Relaxed structures: KSrVO4

In KSrVO4, one Sr atom in 4 was replaced by Y or Pb. All runs used one cell of 28 atoms, in which the atoms and the lattice relaxed.

KSrVO4 (Pnma), relaxed in PBE (VASP):
{"group": "Pnma", "cell": {"a": 7.533, "b": 5.929, "c": 10.09}, "sites": [["K", "4c", 0.157, 0.25, 0.9241], ["O", "4c", 0.0011, 0.75, 0.4424], ["O", "4c", 0.1773, 0.75, 0.9295], ["O", "8d", 0.2195, 0.5094, 0.1721], ["Sr", "4c", 0.0035, 0.25, 0.2992], ["V", "4c", 0.2221, 0.25, 0.5842]]}

Y substituting for Sr in KSrVO4 (Pnma), 1 in 4, spin-polarized, relaxed in PBE (VASP):
28
Lattice="0 -5.9463 0 -7.5134 0 -0.0382 -0.0511 0 -9.9487" pbc="T T T"
O -3.625 -4.46 -9.935
O -6.285 -1.487 -9.384
K -6.151 -4.46 -9.209
V -2.044 -4.46 -9.227
O -1.805 -5.87 -8.238
O -1.805 -3.05 -8.238
Sr -3.844 -1.487 -7.868
Sr -0.162 -1.487 -6.901
O -5.51 -5.892 -6.754
O -5.51 -3.028 -6.754
V -5.903 -4.46 -5.835
K -2.604 -4.46 -5.797
O -2.509 -1.487 -5.64
O -0.069 -4.46 -5.456
O -5.051 -4.46 -4.281
K -5.072 -1.487 -4.277
O -0.15 -1.487 -4.198
V -1.864 -1.487 -4.002
O -2.377 -2.964 -3.12
O -2.377 -0.009 -3.12
Sr -7.525 -4.46 -2.973
Y -3.862 -4.46 -2.263
O -5.615 -2.946 -1.844
O -5.615 -0.027 -1.844
V -5.311 -1.487 -0.894
K -1.161 -1.487 -0.711
O -0.882 -4.46 -0.589
O -3.7 -1.487 -0.425

Pb substituting for Sr in KSrVO4 (Pnma), 1 in 4, relaxed in PBE (VASP):
28
Lattice="0 -5.9549 0 -7.546 0 -0.005 -0.0066 0 -10.0971" pbc="T T T"
O -3.775 -4.466 -9.53
O -6.245 -1.489 -9.401
K -6.348 -4.466 -9.343
V -2.09 -4.466 -9.239
O -1.675 -5.893 -8.342
O -1.675 -3.039 -8.342
Sr -3.809 -1.489 -8.058
Sr -0.035 -1.489 -7.093
O -5.447 -5.894 -6.807
O -5.447 -3.039 -6.807
V -5.883 -4.466 -5.918
K -2.593 -4.466 -5.806
O -2.452 -1.489 -5.751
O -0.015 -4.466 -5.632
O -7.537 -1.489 -4.504
O -5.119 -4.466 -4.359
K -4.961 -1.489 -4.27
V -1.667 -1.489 -4.206
O -2.086 -2.917 -3.309
O -2.086 -0.06 -3.309
Sr -7.516 -4.466 -3.02
Pb -3.766 -4.466 -2.038
O -5.89 -2.914 -1.751
O -5.89 -0.064 -1.751
V -5.456 -1.489 -0.849
K -1.214 -1.489 -0.775
O -1.276 -4.466 -0.676
O -3.785 -1.489 -0.545
